CrVO4 (Cmcm)

The starting structure is Materials Project mp-19418.

VASP relaxed the atoms and the lattice in PBE+U, with PBE PAW potentials (O, V_pv, Cr_pv), a 520 eV cutoff, Gaussian smearing of 0.05 eV, U = 3.25 eV on V d, U = 3.7 eV on Cr d and 5×5×4 k-points along the computed cell's own vectors. r2SCAN was run once at that geometry, with no U, from the same starting spins. Its potential for Cr has the 3p shell in the core. The spins are collinear and spin–orbit coupling is left out, so no moment has an orbital part. An atom's moment is the part within a sphere round it, so the atoms' moments needn't add up to the cell's. In a test, such moments on V to Ni lay typically 0.2 to 0.4 μB from measured ordered moments. In a test, a search of spin orders like the one below ended with antiparallel spins for three in four known antiferromagnets, and with parallel ones for seven in eight ferromagnets.

Computing times, on virtual CPUs of a shared Intel Xeon server
Method | k-points | Work | Runs | Total CPU time
PBE+U (VASP) | 5×5×4 | 1 cell of 12 atoms, relaxed | 6 | 2.7 h
r2SCAN (VASP) | 5×5×4 | 1 cell of 12 atoms, fixed geometry | 1 | 12 min
A total includes any relaxation, mostly from another method's geometry, and further runs for band edges, spin states, other properties or references, whose cells and meshes can differ.

The PBE+U formation energy is against the pure elements, each relaxed by the same method but with no U on V or Cr. It includes the fitted corrections of Wang et al. (2021) that the Materials Project uses: −0.687 eV for each O, −1.700 eV for each V and −1.999 eV for each Cr. In a test on known compounds, such values lay typically 0.05 eV per atom from measured enthalpies, and over 0.18 in one case of ten. It doesn't show whether the crystal is stable against other compounds.

Net spin moment of the 12-atom cell: PBE+U gives 6.00 μB, r2SCAN gives 6.00 μB
Formation energy: PBE+U gives −2.352 eV/atom
Volume: PBE+U gives 12.29 Å³ per atom

In PBE+U the state given has parallel spins, and a gap at the computed k-points. Its spins started with sizes of 3 μB on V and 4 μB on Cr. The crystal was first relaxed from a start with parallel spins, and two other patterns of signs were then tried at that geometry. The first state is the one given. The nearest other had antiparallel spins that cancel, and lay within 1 meV per atom of Cr of it, above or below. So small a difference leaves the true order open. The relaxation kept the symmetry of the atoms and their starting spins. Any distortions of under 0.02 Å were then averaged out.

The crystal is orthorhombic (Cmcm). Its 12-atom cell in fractional coordinates:
a, b, c = 5.076, 5.076, 6.192 Å; α, β, γ = 90°, 90°, 112.42°
O 0.7432 0.7899 0.25
O 0.2568 0.2101 0.75
O 0.7899 0.7432 0.75
O 0.2101 0.2568 0.25
O 0.2351 0.7649 0.4679
O 0.7649 0.2351 0.9679
O 0.7649 0.2351 0.5321
O 0.2351 0.7649 0.0321
V 0.6449 0.3551 0.75
V 0.3551 0.6449 0.25
Cr 0 0 0
Cr 0 0 0.5

Spin moments in μB, in the same order of atoms:
PBE+U: −0.03 −0.03 −0.03 −0.03 −0.04 −0.04 −0.04 −0.04 0.13 0.13 2.93 2.93
r2SCAN: −0.01 −0.01 −0.01 −0.01 −0.04 −0.04 −0.04 −0.04 0.16 0.16 2.86 2.86

The measured lattice constant a is 5.568 Å (Frazer and Brown, 1962; the middle of 3 reports), while PBE+U gives 5.646 Å. The measured lattice constant c is 5.977 Å (Frazer and Brown, 1962; the middle of 3 reports), while PBE+U gives 6.192 Å. The measured lattice constant b is 8.208 Å (Frazer and Brown, 1962; the middle of 3 reports), while PBE+U gives 8.437 Å. The measured ordered moment of Cr is 2.1 μB at 4 K (quoted by Attfield et al., 1985; it includes the orbital moment).